Orthorhombic AgPt2SbO4 from first principles

AgPt2SbO4 was built from AgPt2BiO4 (C2/m; itself made from PdCoO2 by substitution) by replacing Bi by Sb.

We optimised the atoms and lattice with plane-wave PBEsol in VASP, keeping the symmetry.

Computing times, on virtual CPUs of a shared server
Method | k-points | One run
PBEsol (VASP) | 10×10×10 | 4 min on 2 CPUs
rSCAN (VASP) | 10×10×10 | 2.1 min on 12 CPUs
One run is the wall time to compute the 8-atom cell from scratch, at fixed geometry with those k-points, plus any analysis of its bands, orbitals and charges, which differs between methods.

A machine-learned potential finds that this structure, once disturbed, distorts and gains at least 141 meV per atom. The density of states is a broadened average over interpolated bands, and can be 20% or more from the value at the Fermi level itself.

Method | Formation energy (eV/atom) | Volume per atom (Å³) | Density of states at E_F (states/eV per atom)
PBEsol | −0.360 | 13.03 | 0.82

It has no band gap in PBEsol, and the states at the Fermi level are mainly Pt d and O p. In Quantum ESPRESSO, PBEsol gives a formation energy of −0.313 eV/atom. Local-orbital PBE in the program CP2K disagrees on the formation energy, giving −0.228 eV/atom. The machine-learned potential MACE-MPA-0 has no result, as it relaxes the crystal to another structure.

The crystal is orthorhombic (Immm). Its primitive cell in extended XYZ format, in Å:
8
Lattice="0 3.6976 0 -1.1565 0 4.2211 6.7929 -1.8488 -0.4079" pbc="T T T"
O 1.22 0 0.334
O 4.417 1.849 3.479
O 0.675 1.849 2.454
O 4.962 0 1.359
Ag 0 1.849 0
Pt 2.554 1.849 2.969
Pt 3.083 0 0.845
Sb -0.578 0 2.111